Relaxed structures: Nb2VPd9

One point defect at a time was put into Nb2VPd9: V-on-Nb antisite; Pd vacancy (site 1 of 4). The perfect cell has 24 atoms. Its lattice was held, and the atoms relaxed.

A neutral V-on-Nb antisite in Nb2VPd9 (P4/mmm), 24-atom cell, spin-polarized, relaxed in r2SCAN:
{"group": "I4mm", "cell": {"a": 5.57, "c": 23.505}, "sites": [["Nb", "2a", 0, 0, 0.1665], ["Nb", "2a", 0, 0, 0.3381], ["Nb", "2a", 0, 0, 0.6637], ["Pd", "4b", 0, 0.5, 0.0002], ["Pd", "4b", 0, 0.5, 0.1672], ["Pd", "4b", 0, 0.5, 0.3326], ["Pd", "8c", 0.2489, 0.2489, 0.416], ["Pd", "8c", 0.2494, 0.2494, 0.2494], ["Pd", "8c", 0.2497, 0.2497, 0.5844], ["V", "2a", 0, 0, 0.4976], ["V", "2a", 0, 0, 0.8356], ["V", "2a", 0, 0, 0.9992]]}

A neutral V-on-Nb antisite in Nb2VPd9 (P4/mmm), 24-atom cell, spin-polarized, relaxed in PBEsol:
{"group": "I4mm", "cell": {"a": 5.516, "c": 23.357}, "sites": [["Nb", "2a", 0, 0, 0.1664], ["Nb", "2a", 0, 0, 0.3367], ["Nb", "2a", 0, 0, 0.6641], ["Pd", "4b", 0, 0.5, 0.0001], ["Pd", "4b", 0, 0.5, 0.1669], ["Pd", "4b", 0, 0.5, 0.333], ["Pd", "8c", 0.2497, 0.2497, 0.4165], ["Pd", "8c", 0.2499, 0.2499, 0.0837], ["Pd", "8c", 0.2499, 0.2499, 0.7498], ["V", "2a", 0, 0, 0.4968], ["V", "2a", 0, 0, 0.8364], ["V", "2a", 0, 0, 0.9996]]}

A neutral Pd vacancy (site 1 of 4) in Nb2VPd9 (P4/mmm), 24-atom cell, spin-polarized, relaxed in r2SCAN:
{"group": "I4/mmm", "cell": {"a": 5.57, "c": 23.505}, "sites": [["Nb", "8g", 0, 0.5, 0.1624], ["Pd", "2b", 0, 0, 0.5], ["Pd", "4e", 0, 0, 0.1668], ["Pd", "4e", 0, 0, 0.3319], ["Pd", "8f", 0.25, 0.25, 0.25], ["Pd", "16m", 0.2495, 0.2495, 0.0831], ["V", "4c", 0, 0.5, 0]]}

A neutral Pd vacancy (site 1 of 4) in Nb2VPd9 (P4/mmm), 24-atom cell, spin-polarized, relaxed in PBEsol:
{"group": "I4/mmm", "cell": {"a": 5.516, "c": 23.357}, "sites": [["Nb", "8g", 0, 0.5, 0.1626], ["Pd", "2b", 0, 0, 0.5], ["Pd", "4e", 0, 0, 0.1661], ["Pd", "4e", 0, 0, 0.333], ["Pd", "8f", 0.25, 0.25, 0.25], ["Pd", "16m", 0.2481, 0.2481, 0.0818], ["V", "4c", 0, 0.5, 0]]}
